Trigonal In6P4AsSb from first principles

The starting structure is that of InP (P6_3mc), with 1/6 of the P replaced by Sb and 1/6 of the P replaced by As in one ordered arrangement.

Structure relaxed by r2SCAN in our DFT code. Relaxed separately: the hybrid HISS (our DFT code).

Computing times, on virtual CPUs of a shared AMD EPYC server
Method | k-points | One run
r2SCAN (our DFT code) | 8×8×1 | 79 s on 1 CPU
LAK (VASP) | 8×8×1 | not given
TASK (VASP) | 8×8×1 | not given
HSE06 (our DFT code) | 4×4×1 | 2 min on 1 CPU
HISS (our DFT code) | 4×4×1 | 2.2 min on 1 CPU
One run is the wall time to compute the 12-atom cell from scratch, at fixed geometry with those k-points, plus any analysis of its bands, orbitals and charges, which differs between methods. Semilocal runs correct the energies, forces and stresses of HSE06 (our DFT code) and HISS (our DFT code) for a coarse k-mesh, and a single run's time leaves them out.

Spin-orbit coupling is left out of the properties listed below, though the crystal holds Sb. The formation energy's elemental references include orthorhombic P. For the thermal conductivity, force constants were fitted to randomly displaced supercells, with k-meshes of their own, for the phonons' Boltzmann equation with three-phonon, four-phonon and isotope scattering. The crystal is perfect, ordered and at its 0 K volume, and conduction and scattering by electrons are left out. With r2SCAN or PBEsol, half of about 90 measured crystals came within a fifth and nine in ten within a factor of 2, not counting the softest and most anharmonic, for which no value is given. Where a gap was too narrow for Born charges, long-range dipole forces are left out, which in tests changed a value by up to about 10%. A random alloy can conduct several times less than an ordered one, and tens of times less if its masses differ widely. A learned potential lacks long-range dipole forces, and is typically 10 to 25% from DFT. HISS is a doubly range-separated hybrid on PBE, with exact exchange only at middle range.

data_In6P4AsSb
_symmetry_space_group_name_H-M 'P3m1'
_symmetry_Int_Tables_number 156
_cell_length_a 4.263
_cell_length_b 4.263
_cell_length_c 21.108
_cell_angle_alpha 90
_cell_angle_beta 90
_cell_angle_gamma 120
loop_
_atom_site_label
_atom_site_fract_x
_atom_site_fract_y
_atom_site_fract_z
P1 0.3333 0.6667 0.2809
P2 0 0 0.1203
P3 0.3333 0.6667 0.9599
P4 0 0 0.7994
As1 0.3333 0.6667 0.6342
In1 0.3333 0.6667 0.1588
In2 0 0 0.9984
In3 0.3333 0.6667 0.5097
In4 0 0 0.3191
In5 0.3333 0.6667 0.8381
In6 0 0 0.6778
Sb1 0 0 0.4533

Property | r2SCAN | HISS
Band gap (eV) | 0.00 | 0.46
Formation energy (eV/atom) | −0.316 | n/a
Volume per atom (Å³) | 27.69 | 27.01
Mean lattice thermal conductivity at 300 K (W/(m K)) | 13.9 | n/a

It has no band gap in r2SCAN. The machine-learned potential PET-OMAD-S disagrees on the mean lattice thermal conductivity at 300 K, giving 6.5 W/(m K). PBEsol in our DFT code disagrees on the mean lattice thermal conductivity at 300 K, giving 8.2 W/(m K).

At 0 K, r2SCAN finds no imaginary vibration at the zone centre.